Relaxed structures: Zr6CoAs2

One point defect at a time was put into Zr6CoAs2: As vacancy; Co interstitial. The perfect cell has 27 atoms. Its lattice was held, and the atoms relaxed.

A neutral As vacancy in Zr6CoAs2 (P31m), 27-atom cell, relaxed in r2SCAN:
{"group": "R3", "cell": {"a": 13.004, "c": 10.704}, "sites": [["As", "3a", 0, 0, 0.4932], ["As", "3a", 0, 0, 0.8391], ["As", "9b", 0.0004, 0.3334, 0.1669], ["Co", "9b", 0.0055, 0.6709, 0.0001], ["Zr", "9b", 0.0797, 0.8292, 0.5006], ["Zr", "9b", 0.0804, 0.8335, 0.1674], ["Zr", "9b", 0.0814, 0.5845, 0.4986], ["Zr", "9b", 0.1911, 0.4651, 0.005], ["Zr", "9b", 0.1923, 0.4669, 0.6615], ["Zr", "9b", 0.1953, 0.471, 0.3335]]}

A neutral As vacancy in Zr6CoAs2 (P31m), 27-atom cell, relaxed in PBEsol:
{"group": "R3", "cell": {"a": 12.883, "c": 10.563}, "sites": [["As", "3a", 0, 0, 0.1718], ["As", "3a", 0, 0, 0.8272], ["As", "9b", 0.0003, 0.3335, 0.5003], ["Co", "9b", 0.0041, 0.6696, 0.3333], ["Zr", "9b", 0.0802, 0.8303, 0.8333], ["Zr", "9b", 0.0811, 0.835, 0.5004], ["Zr", "9b", 0.0822, 0.5841, 0.833], ["Zr", "9b", 0.1911, 0.4657, 0.3378], ["Zr", "9b", 0.1924, 0.4672, 0.9956], ["Zr", "9b", 0.1951, 0.0571, 0.0001]]}

A neutral As vacancy in Zr6CoAs2 (P31m), 27-atom cell, relaxed in r2SCAN+rVV10:
{"group": "R3", "cell": {"a": 12.968, "c": 10.671}, "sites": [["As", "3a", 0, 0, 0.4934], ["As", "3a", 0, 0, 0.8389], ["As", "9b", 0.0004, 0.3335, 0.1669], ["Co", "9b", 0.0052, 0.6706, 0.0001], ["Zr", "9b", 0.0797, 0.8293, 0.5006], ["Zr", "9b", 0.0805, 0.8339, 0.1673], ["Zr", "9b", 0.0815, 0.5844, 0.4987], ["Zr", "9b", 0.1913, 0.4654, 0.0047], ["Zr", "9b", 0.1925, 0.4671, 0.6618], ["Zr", "9b", 0.1954, 0.4711, 0.3335]]}

A neutral Co interstitial in Zr6CoAs2 (P31m), 27-atom cell, relaxed in r2SCAN:
28
Lattice="7.5081 0 3.5681 -3.7541 6.5022 3.5681 -3.7541 -6.5022 3.5681" pbc="T T T"
Zr -1.461 -2.698 3.507
Co 3.642 -1.715 3.484
Co -0.01 0.048 3.468
Zr 2.912 0.374 3.5
Zr -1.573 2.615 3.451
As 0.032 4.237 4.942
Zr -2.869 -4.914 5.198
As 0.034 -4.302 5.246
Zr 1.015 -1.582 5.206
Zr 5.584 -0.081 5.206
As -3.747 -2.18 5.278
Zr -1.814 -0.031 5.26
As -3.714 2.128 5.302
As 3.759 2.216 5.331
Zr 0.9 1.601 5.377
Zr -2.747 4.876 5.368
As 3.789 -2.286 5.594
Zr -1.484 -2.677 7.004
Zr -4.396 -0.003 7.046
Zr 2.149 -3.868 7.1
Co -0.03 -0.032 7.079
Zr 3.101 0.004 7.096
Zr -1.575 2.55 7.111
Co 3.749 6.429 7.107
Zr 2.324 3.761 7.157
Zr 0.927 -1.591 8.855
Zr 0.922 1.546 8.881
Zr -1.911 -0.09 8.975

A neutral Co interstitial in Zr6CoAs2 (P31m), 27-atom cell, relaxed in PBEsol:
28
Lattice="7.4378 0 3.521 -3.7189 6.4414 3.521 -3.7189 -6.4414 3.521" pbc="T T T"
Co 3.584 -1.7 3.443
Co -0.011 0.038 3.422
Zr 2.879 0.387 3.448
Zr -1.562 2.587 3.404
Zr -1.44 -2.673 3.471
As 0.037 4.196 4.86
Zr -2.839 -4.854 5.131
Zr 1.022 -1.581 5.138
Zr 5.514 -0.08 5.141
As 0.046 -4.261 5.169
As -3.712 -2.158 5.211
Zr -1.807 -0.031 5.196
As -3.681 2.115 5.231
Zr 0.898 1.597 5.306
As 3.718 2.195 5.266
Zr -2.717 4.822 5.289
As 3.758 -2.269 5.545
Zr -1.461 -2.661 6.905
Zr 2.123 -3.834 7.021
Zr -4.355 0.003 6.95
Co -0.013 -0.04 6.987
Zr 3.076 0.006 7.008
Zr -1.557 2.526 7.002
Co 3.706 6.376 7.01
Zr 2.29 3.722 7.058
Zr 0.925 -1.588 8.746
Zr -1.907 -0.086 8.847
Zr 0.922 1.541 8.761

A neutral Co interstitial in Zr6CoAs2 (P31m), 27-atom cell, relaxed in r2SCAN+rVV10:
28
Lattice="7.4869 0 3.5572 -3.7435 6.4839 3.5572 -3.7435 -6.4839 3.5572" pbc="T T T"
Zr -1.568 2.607 3.44
Zr -1.456 -2.69 3.497
Co 3.63 -1.707 3.474
Co -0.012 0.047 3.455
Zr 2.901 0.375 3.488
As 0.034 4.224 4.926
Zr -2.86 -4.897 5.182
As 0.036 -4.289 5.229
Zr 1.015 -1.579 5.191
Zr 5.564 -0.081 5.19
Zr -1.811 -0.031 5.244
As -3.736 -2.173 5.263
As -3.704 2.122 5.286
As 3.747 2.209 5.315
Zr -2.738 4.86 5.349
Zr 0.898 1.597 5.36
As 3.778 -2.28 5.579
Zr -1.478 -2.671 6.982
Zr -4.383 -0.002 7.025
Zr 2.143 -3.857 7.081
Co -0.03 -0.034 7.059
Zr 3.092 0.004 7.074
Zr -1.568 2.544 7.088
Zr 2.315 3.749 7.133
Co 3.738 6.412 7.086
Zr 0.926 -1.589 8.83
Zr -1.908 -0.089 8.947
Zr 0.921 1.543 8.855
